Crystal record: Cu2ZnSnS2TeSe (Cm)

Cu2ZnSnS2TeSe was modelled from Cu2ZnSnS2Se2 (Fmm2) by replacing 50% of the Se by Te in an ordered pattern.

Method
The geometry is from r2SCAN (our DFT code, 500 eV cutoff) under symmetry constraints. Values from the hybrid HSE06 (our DFT code), PBEsol (our DFT code) and the machine-learned potential MACE-MPA-0 follow a separate relaxation.

Computing times, on virtual CPUs of a shared AMD EPYC server
Method | k-points | One run
r2SCAN (our DFT code) | 7×7×7 | 3.6 min on 1 CPU
PBEsol (our DFT code) | 7×7×7 | 2.1 min on 1 CPU
r2SCAN+rVV10 (VASP) | 7×7×7 | not given
TASK (VASP) | 7×7×7 | not given
HSE12 (VASP) | 4×4×4 | not given
HSE06 (our DFT code) | 7×7×7 | 85 s on 8 CPUs
MACE-MPA-0 | n/a | under 1 s on 1 CPU
One run is the wall time to compute the 8-atom cell from scratch, at fixed geometry with those k-points, plus any analysis of its bands, orbitals and charges, which differs between methods.

Spin-orbit coupling is left out of the properties listed below, though the crystal holds Te. The formation energy's elemental references include the S8 molecule. The density of states is a broadened average over interpolated bands, and can be 20% or more from the value at the Fermi level itself.

Structure
The crystal is monoclinic (Cm). Its primitive cell in extended XYZ format, in Å:
8
Lattice="0 4.0351 5.6913 3.9603 0.0078 5.6858 3.9603 4.0273 0.0055" pbc="T T T"
S 5.974 4.032 4.517
S 1.946 4.032 4.517
Cu 2.084 2.023 5.63
Cu 5.837 2.023 5.63
Zn 3.96 3.967 8.842
Te 3.96 5.941 7.122
Se 3.96 2.131 7.187
Sn 3.96 4.105 3.049

Properties
Property | r2SCAN | HSE06 | PBEsol | MACE-MPA-0
Band gap (eV) | 0.07 | 0.75 | 0.00 | n/a
Formation energy (eV/atom) | −0.448 | −0.482 | −0.350 | −0.369
Volume per atom (Å³) | 22.67 | 23.02 | 22.16 | 23.39
Bulk modulus (GPa) | n/a | n/a | 68 | 54
Density of states within 0.4 eV of E_F (states/eV per atom) | n/a | n/a | 0.15 | n/a
Shear modulus (GPa) | n/a | n/a | 26 | 19
Debye temperature from elasticity (K) | n/a | n/a | 261 | 227

The r2SCAN gap is so narrow that the bands may be crossed or inverted.

Stability
At 0 K, r2SCAN finds no imaginary vibration at the zone centre.